Relaxed structures: Hf2V2SiGe

In Hf2V2SiGe, every Hf atom was replaced by Sc, Ti or Zr. Each began in the structure of Hf2V2SiGe, and the atoms and the lattice relaxed within its symmetry.

Hf2V2SiGe (I4mm), relaxed in PBEsol (GPAW):
{"group": "I4mm", "cell": {"a": 3.666, "c": 14.22}, "sites": [["Ge", "2a", 0, 0, 0.6276], ["Hf", "2a", 0, 0, 0.179], ["Hf", "2a", 0, 0, 0.8242], ["Si", "2a", 0, 0, 0.373], ["V", "4b", 0, 0.5, 0.4981]]}

Hf2V2SiGe (I4mm), relaxed in GAM (VASP):
{"group": "I4mm", "cell": {"a": 3.649, "c": 14.233}, "sites": [["Ge", "2a", 0, 0, 0.6259], ["Hf", "2a", 0, 0, 0.181], ["Hf", "2a", 0, 0, 0.8235], ["Si", "2a", 0, 0, 0.3748], ["V", "4b", 0, 0.5, 0.4974]]}

Sc2V2SiGe (I4mm), relaxed in PBEsol (GPAW):
{"group": "I4mm", "cell": {"a": 3.698, "c": 14.372}, "sites": [["Ge", "2a", 0, 0, 0.6272], ["Sc", "2a", 0, 0, 0.1757], ["Sc", "2a", 0, 0, 0.8264], ["Si", "2a", 0, 0, 0.3748], ["V", "4b", 0, 0.5, 0.4979]]}

Sc2V2SiGe (I4mm), relaxed in GAM (VASP):
{"group": "I4mm", "cell": {"a": 3.682, "c": 14.437}, "sites": [["Ge", "2a", 0, 0, 0.6263], ["Sc", "2a", 0, 0, 0.1788], ["Sc", "2a", 0, 0, 0.8262], ["Si", "2a", 0, 0, 0.3755], ["V", "4b", 0, 0.5, 0.4966]]}

Ti2V2SiGe (I4mm), relaxed in PBEsol (GPAW):
{"group": "I4mm", "cell": {"a": 3.544, "c": 13.797}, "sites": [["Ge", "2a", 0, 0, 0.6351], ["Si", "2a", 0, 0, 0.3658], ["Ti", "2a", 0, 0, 0.1785], ["Ti", "2a", 0, 0, 0.8246], ["V", "4b", 0, 0.5, 0.498]]}

Ti2V2SiGe (I4mm), relaxed in GAM (VASP):
{"group": "I4mm", "cell": {"a": 3.52, "c": 13.837}, "sites": [["Ge", "2a", 0, 0, 0.6334], ["Si", "2a", 0, 0, 0.3676], ["Ti", "2a", 0, 0, 0.1817], ["Ti", "2a", 0, 0, 0.8231], ["V", "4b", 0, 0.5, 0.4971]]}

Zr2V2SiGe (I4mm), relaxed in PBEsol (GPAW):
{"group": "I4mm", "cell": {"a": 3.685, "c": 14.346}, "sites": [["Ge", "2a", 0, 0, 0.627], ["Si", "2a", 0, 0, 0.3738], ["V", "4b", 0, 0.5, 0.4982], ["Zr", "2a", 0, 0, 0.1782], ["Zr", "2a", 0, 0, 0.8246]]}

Zr2V2SiGe (I4mm), relaxed in GAM (VASP):
{"group": "I4mm", "cell": {"a": 3.676, "c": 14.372}, "sites": [["Ge", "2a", 0, 0, 0.625], ["Si", "2a", 0, 0, 0.3757], ["V", "4b", 0, 0.5, 0.4974], ["Zr", "2a", 0, 0, 0.1803], ["Zr", "2a", 0, 0, 0.8241]]}

Ti2V2SiGe (I4mm), held on the lattice of Hf2V2SiGe, relaxed in r2SCAN (VASP):
{"group": "I4mm", "cell": {"a": 3.681, "c": 14.272}, "sites": [["Ge", "2a", 0, 0, 0.6338], ["Si", "2a", 0, 0, 0.3675], ["Ti", "2a", 0, 0, 0.1769], ["Ti", "2a", 0, 0, 0.8266], ["V", "4b", 0, 0.5, 0.4977]]}

Ti2V2SiGe (I4mm), held on the lattice of Hf2V2SiGe, relaxed in PBEsol (GPAW):
{"group": "I4mm", "cell": {"a": 3.666, "c": 14.219}, "sites": [["Ge", "2a", 0, 0, 0.6339], ["Si", "2a", 0, 0, 0.3672], ["Ti", "2a", 0, 0, 0.1769], ["Ti", "2a", 0, 0, 0.8265], ["V", "4b", 0, 0.5, 0.4977]]}

Ti2V2SiGe (I4mm), held on the lattice of Hf2V2SiGe, relaxed in GAM (VASP):
{"group": "I4mm", "cell": {"a": 3.65, "c": 14.226}, "sites": [["Ge", "2a", 0, 0, 0.6322], ["Si", "2a", 0, 0, 0.3691], ["Ti", "2a", 0, 0, 0.1806], ["Ti", "2a", 0, 0, 0.8251], ["V", "4b", 0, 0.5, 0.4965]]}
